Relaxed structures: Ti2InC

Biaxial strain was applied to Ti2InC in the (0001) plane. Positive strain is tensile. Indices refer to the conventional cell of the ordered crystal (P63/mmc). The atoms and the rest of the lattice relaxed, so that the only stress is the imposed one.

Ti2InC (P63/mmc), -1% biaxial strain in the (0001) plane, relaxed in PBEsol:
{"group": "P6_3/mmc", "cell": {"a": 3.077, "c": 14.096}, "sites": [["C", "2a", 0, 0, 0], ["In", "2d", "1/3", "2/3", 0.75], ["Ti", "4f", "1/3", "2/3", 0.0788]]}

Ti2InC (P63/mmc), -1% biaxial strain in the (0001) plane, relaxed in r2SCAN:
{"group": "P6_3/mmc", "cell": {"a": 3.1, "c": 14.204}, "sites": [["C", "2a", 0, 0, 0], ["In", "2d", "1/3", "2/3", 0.75], ["Ti", "4f", "1/3", "2/3", 0.0786]]}

Ti2InC (P63/mmc), +1% biaxial strain in the (0001) plane, relaxed in PBEsol:
{"group": "P6_3/mmc", "cell": {"a": 3.139, "c": 13.969}, "sites": [["C", "2a", 0, 0, 0], ["In", "2d", "1/3", "2/3", 0.75], ["Ti", "4f", "1/3", "2/3", 0.0784]]}

Ti2InC (P63/mmc), +1% biaxial strain in the (0001) plane, relaxed in r2SCAN:
{"group": "P6_3/mmc", "cell": {"a": 3.163, "c": 14.083}, "sites": [["C", "2a", 0, 0, 0], ["In", "2d", "1/3", "2/3", 0.75], ["Ti", "4f", "1/3", "2/3", 0.0782]]}

Ti2InC (P63/mmc), +2% biaxial strain in the (0001) plane, relaxed in PBEsol:
{"group": "P6_3/mmc", "cell": {"a": 3.17, "c": 13.907}, "sites": [["C", "2a", 0, 0, 0], ["In", "2d", "1/3", "2/3", 0.75], ["Ti", "4f", "1/3", "2/3", 0.0782]]}

Ti2InC (P63/mmc), +2% biaxial strain in the (0001) plane, relaxed in r2SCAN:
{"group": "P6_3/mmc", "cell": {"a": 3.194, "c": 14.024}, "sites": [["C", "2a", 0, 0, 0], ["In", "2d", "1/3", "2/3", 0.75], ["Ti", "4f", "1/3", "2/3", 0.078]]}

Ti2InC (P63/mmc), +2% biaxial strain in the (0001) plane, other dimensions held, relaxed in PBEsol:
{"group": "P6_3/mmc", "cell": {"a": 3.17, "c": 14.032}, "sites": [["C", "2a", 0, 0, 0], ["In", "2d", "1/3", "2/3", 0.75], ["Ti", "4f", "1/3", "2/3", 0.0778]]}

Ti2InC (P63/mmc), +2% biaxial strain in the (0001) plane, other dimensions held, relaxed in r2SCAN:
{"group": "P6_3/mmc", "cell": {"a": 3.194, "c": 14.143}, "sites": [["C", "2a", 0, 0, 0], ["In", "2d", "1/3", "2/3", 0.75], ["Ti", "4f", "1/3", "2/3", 0.0777]]}
